Relaxed structures: MoAl5

In MoAl5, one Mo atom in 8 was replaced by Cu or Zr. All runs used one cell of 48 atoms, in which the atoms and the lattice relaxed.

Cu substituting for Mo in MoAl5 (P6322), 1 in 8, relaxed in r2SCAN:
{"group": "P312", "cell": {"a": 9.718, "c": 8.885}, "sites": [["Al", "1a", 0, 0, 0], ["Al", "1d", "1/3", "2/3", 0.5], ["Al", "1e", "2/3", "1/3", 0], ["Al", "1f", "2/3", "1/3", 0.5], ["Al", "3j", 0.0007, 0.5003, 0], ["Al", "3j", 0.1661, 0.3322, 0], ["Al", "3k", 0.1691, 0.3382, 0.5], ["Al", "3k", 0.3363, 0.1681, 0.5], ["Al", "6l", 0.1657, 0.5043, 0.2492], ["Al", "6l", 0.1657, 0.0046, 0.248], ["Al", "6l", 0.3327, 0.0025, 0.7495], ["Al", "6l", 0.4993, 0.1643, 0.2494], ["Cu", "1b", 0, 0, 0.5], ["Mo", "1c", "1/3", "2/3", 0], ["Mo", "3j", 0.3368, 0.1684, 0], ["Mo", "3k", 0.0007, 0.5004, 0.5]]}

Cu substituting for Mo in MoAl5 (P6322), 1 in 8, relaxed in PBEsol:
{"group": "P312", "cell": {"a": 9.73, "c": 8.878}, "sites": [["Al", "1a", 0, 0, 0], ["Al", "1d", "1/3", "2/3", 0.5], ["Al", "1e", "2/3", "1/3", 0], ["Al", "1f", "2/3", "1/3", 0.5], ["Al", "3j", 0.0006, 0.5003, 0], ["Al", "3j", 0.1661, 0.3323, 0], ["Al", "3k", 0.1695, 0.339, 0.5], ["Al", "3k", 0.3368, 0.1684, 0.5], ["Al", "6l", 0.1656, 0.5052, 0.249], ["Al", "6l", 0.166, 0.0049, 0.248], ["Al", "6l", 0.3329, 0.0031, 0.7495], ["Al", "6l", 0.4988, 0.1637, 0.2494], ["Cu", "1b", 0, 0, 0.5], ["Mo", "1c", "1/3", "2/3", 0], ["Mo", "3j", 0.3369, 0.1685, 0], ["Mo", "3k", 0.0008, 0.5004, 0.5]]}

Cu substituting for Mo in MoAl5 (P6322), 1 in 8, relaxed in HSE06:
{"group": "P312", "cell": {"a": 9.742, "c": 8.882}, "sites": [["Al", "1b", 0, 0, 0.5], ["Al", "1c", "1/3", "2/3", 0], ["Al", "1e", "2/3", "1/3", 0], ["Al", "1f", "2/3", "1/3", 0.5], ["Al", "3j", 0.1704, 0.3409, 0], ["Al", "3j", 0.3373, 0.1686, 0], ["Al", "3k", 0.0003, 0.5002, 0.5], ["Al", "3k", 0.1662, 0.3324, 0.5], ["Al", "6l", 0.1651, 0.5061, 0.7489], ["Al", "6l", 0.1663, 0.0053, 0.747], ["Al", "6l", 0.3323, 0.0035, 0.2491], ["Al", "6l", 0.4991, 0.1635, 0.7493], ["Cu", "1a", 0, 0, 0], ["Mo", "1d", "1/3", "2/3", 0.5], ["Mo", "3j", 0.0009, 0.5004, 0], ["Mo", "3k", 0.3374, 0.1687, 0.5]]}

Zr substituting for Mo in MoAl5 (P6322), 1 in 8, relaxed in r2SCAN:
{"group": "P312", "cell": {"a": 9.789, "c": 8.893}, "sites": [["Al", "1a", 0, 0, 0], ["Al", "1d", "1/3", "2/3", 0.5], ["Al", "1e", "2/3", "1/3", 0], ["Al", "1f", "2/3", "1/3", 0.5], ["Al", "3j", 0.0003, 0.5001, 0], ["Al", "3j", 0.1672, 0.3345, 0], ["Al", "3k", 0.17, 0.34, 0.5], ["Al", "3k", 0.339, 0.1695, 0.5], ["Al", "6l", 0.1661, 0.5042, 0.2486], ["Al", "6l", 0.1718, 0.003, 0.2459], ["Al", "6l", 0.3291, 0.0011, 0.748], ["Al", "6l", 0.5014, 0.1643, 0.2491], ["Mo", "1c", "1/3", "2/3", 0], ["Mo", "3j", 0.3359, 0.168, 0], ["Mo", "3k", 0.0005, 0.5002, 0.5], ["Zr", "1b", 0, 0, 0.5]]}

Zr substituting for Mo in MoAl5 (P6322), 1 in 8, relaxed in PBEsol:
{"group": "P312", "cell": {"a": 9.797, "c": 8.885}, "sites": [["Al", "1a", 0, 0, 0], ["Al", "1d", "1/3", "2/3", 0.5], ["Al", "1e", "2/3", "1/3", 0], ["Al", "1f", "2/3", "1/3", 0.5], ["Al", "3j", 0.0001, 0.5, 0], ["Al", "3j", 0.1672, 0.3345, 0], ["Al", "3k", 0.1698, 0.3396, 0.5], ["Al", "3k", 0.3386, 0.1693, 0.5], ["Al", "6l", 0.166, 0.5046, 0.2486], ["Al", "6l", 0.1715, 0.0034, 0.246], ["Al", "6l", 0.3299, 0.0016, 0.7482], ["Al", "6l", 0.5006, 0.1639, 0.2491], ["Mo", "1c", "1/3", "2/3", 0], ["Mo", "3j", 0.3359, 0.168, 0], ["Mo", "3k", 0.0005, 0.5002, 0.5], ["Zr", "1b", 0, 0, 0.5]]}

Zr substituting for Mo in MoAl5 (P6322), 1 in 8, relaxed in HSE06:
{"group": "P312", "cell": {"a": 9.804, "c": 8.886}, "sites": [["Al", "1b", 0, 0, 0.5], ["Al", "1c", "1/3", "2/3", 0], ["Al", "1d", "1/3", "2/3", 0.5], ["Al", "1e", "2/3", "1/3", 0], ["Al", "3j", 0.1666, 0.3332, 0], ["Al", "3j", 0.3322, 0.1661, 0], ["Al", "3k", 0.0055, 0.5028, 0.5], ["Al", "3k", 0.3265, 0.1632, 0.5], ["Al", "6l", 0.0055, 0.1673, 0.2486], ["Al", "6l", 0.1675, 0.4971, 0.2491], ["Al", "6l", 0.3389, 0.004, 0.7479], ["Al", "6l", 0.4986, 0.1614, 0.2459], ["Mo", "1a", 0, 0, 0], ["Mo", "3j", 0.0027, 0.5014, 0], ["Mo", "3k", 0.1664, 0.3328, 0.5], ["Zr", "1f", "2/3", "1/3", 0.5]]}
